Computed properties of Mg2ZnSnSe4 (Pmm2)

Mg2ZnSnSe4 was derived from Mg2PbSnSe4 (Pmm2; itself made from PbSe by substitution) by replacing Pb by Zn.

We optimised the atoms and lattice with plane-wave PBEsol in VASP, keeping the symmetry. For comparison we relaxed it with the machine-learned potential MACE-MPA-0.

Computing times, on virtual CPUs of a shared Intel Xeon server
Method | k-points | One run
PBEsol (VASP) | 10×7×5 | 2.6 min on 1 CPU
HSE06 (VASP) | 10×6×6 | 33 min on 16 CPUs
MACE-MPA-0 | n/a | under 1 s on 1 CPU
One run is the wall time to compute the 8-atom cell from scratch, at fixed geometry with those k-points, plus any analysis of its bands, orbitals and charges, which differs between methods. HSE06 (VASP) takes its exact exchange from every second k-point along each axis.

A machine-learned potential finds that this structure, once disturbed, distorts and gains at least 44 meV per atom. The density of states is a broadened average over interpolated bands, and can be 20% or more from the value at the Fermi level itself.

Formation energy (eV/atom): PBEsol gives −0.782, MACE-MPA-0 gives −0.781
Volume per atom (Å³): PBEsol gives 21.50, MACE-MPA-0 gives 22.81
Density of states at E_F (states/eV per atom): PBEsol gives 0.14
Highest phonon at Γ (cm⁻¹): PBEsol gives 248, MACE-MPA-0 gives 215

It has no band gap in PBEsol, and the states at the Fermi level are mainly Se p and Sn s. It has none in HSE06 either. GAM in the program VASP has no result, as its relaxation didn't settle in 14 steps.

At 0 K, PBEsol finds it unstable, with imaginary vibration at the zone centre (down to 32i cm⁻¹).

data_Mg2ZnSnSe4
_symmetry_space_group_name_H-M 'Pmm2'
_symmetry_Int_Tables_number 25
_cell_length_a 3.912
_cell_length_b 5.579
_cell_length_c 7.88
_cell_angle_alpha 90
_cell_angle_beta 90
_cell_angle_gamma 90
loop_
_atom_site_label
_atom_site_fract_x
_atom_site_fract_y
_atom_site_fract_z
Mg1 0 0 0.0012
Mg2 0.5 0.5 0.7543
Se1 0 0.5 0.0096
Se2 0.5 0 0.2331
Se3 0 0.5 0.497
Se4 0.5 0 0.7698
Sn1 0 0 0.4965
Zn1 0.5 0.5 0.2386